Orthorhombic K2LiBi from first principles

The starting structure is a calculated one from the Alexandria database (agm005634972).

PBEsol: plane-wave DFT (GPAW), gave the structure
HSE06: hybrid DFT (VASP), relaxed for itself
PET-MAD-S 1.6: machine-learned potential, relaxed for itself
r2SCAN: meta-GGA DFT (GPAW), relaxed for itself

Computing times, on virtual CPUs of a shared AMD EPYC server
Method | k-points | One run
PBEsol (GPAW) | 4×4×4 | 3.3 min on 2 CPUs
r2SCAN (GPAW) | 4×4×4 | 3.5 min on 8 CPUs
B3LYP (VASP) | 2×2×2 | not given
HSE06 (VASP) | 3×3×3 | not given
PET-MAD-S 1.6 | n/a | under 1 s on 1 CPU
One run is the wall time to compute the 8-atom cell from scratch, at fixed geometry with those k-points, plus any analysis of its bands, orbitals and charges, which differs between methods. Semilocal runs correct the energies, forces and stresses of HSE06 (VASP) for a coarse k-mesh, and a single run's time leaves them out.

Spin-orbit coupling is left out of the properties listed below, though the crystal holds Bi. The HSE06 k-mesh is coarse, which can put its gap about 0.05 eV off.

data_K2LiBi
_symmetry_space_group_name_H-M 'Cmcm'
_symmetry_Int_Tables_number 63
_cell_length_a 10.603
_cell_length_b 8.696
_cell_length_c 6.312
_cell_angle_alpha 90
_cell_angle_beta 90
_cell_angle_gamma 90
loop_
_atom_site_label
_atom_site_fract_x
_atom_site_fract_y
_atom_site_fract_z
Li1 0 0 0
K1 0.1701 0.3639 0.25
Bi1 0 0.7412 0.25

Property | PBEsol | HSE06 | PET-MAD-S 1.6 | r2SCAN
Band gap (eV) | 0.43 | 0.80 | n/a | 0.81
Formation energy (eV/atom) | −0.432 | −0.497 | −0.552 | −0.557
Volume per atom (Å³) | 36.37 | 37.56 | 37.64 | 37.35
Bulk modulus (GPa) | 14 | n/a | 13 | 14
Harmonic-mean electron mass (m_e) | 0.097 | n/a | n/a | n/a
Harmonic-mean hole mass (m_e) | 1.39 | n/a | n/a | n/a
Shear modulus (GPa) | 8 | n/a | 8 | 8
Debye temperature from elasticity (K) | 157 | n/a | 155 | 159

In PBEsol the gap is indirect; the valence edge is mainly Bi p; the conduction edge is mainly Bi s and K s. The hybrid B3LYP in the program VASP disagrees on the band gap, giving 1.36 eV.

At 0 K, PBEsol finds no imaginary vibration at the zone centre.